Computed properties of NbBiBr (P3m1)

NbBiBr was derived from NbAsBr (P3m1; itself made from NbSe2 by substitution) by replacing As by Bi.

How was it computed?
Structure relaxed by PBE+D3(BJ) in the program VASP.

Computing times, on virtual CPUs of a shared server
Method | k-points | One run
PBE+D3(BJ) (VASP) | 12×12×6 | 69 s on 1 CPU
r2SCAN+rVV10 (VASP) | 12×12×6 | 5 min on 1 CPU
One run is the wall time to compute the 3-atom cell from scratch, at fixed geometry with those k-points, plus any analysis of its bands, orbitals and charges, which differs between methods.

The cell's proportions changed by 29% as it relaxed. A machine-learned potential finds that this structure, once disturbed, distorts and gains at least 36 meV per atom. The density of states is a broadened average over interpolated bands, and can be 20% or more from the value at the Fermi level itself. The formation energy's elemental references include the Br2 molecule. The Fermi velocity is from interpolated bands, which at times puts it 10 to 20% too low.

Where are the atoms?
The crystal is trigonal (P3m1). Its primitive cell in extended XYZ format, in Å:
3
Lattice="3.2997 0 0 -1.6499 2.8576 0 0 0 7.6957" pbc="T T T"
Bi 1.65 0.953 2.209
Br 0 0 5.684
Nb 0 1.905 7.499

What does the calculation predict?
Method | Formation energy (eV/atom) | Volume per atom (Å³) | Density of states at E_F (states/eV per atom) | Mean Fermi velocity (10⁵ m/s)
PBE+D3(BJ) | −0.329 | 24.19 | 0.64 | 3.9

It has no band gap in PBE+D3(BJ), and the states at the Fermi level are mainly Nb d.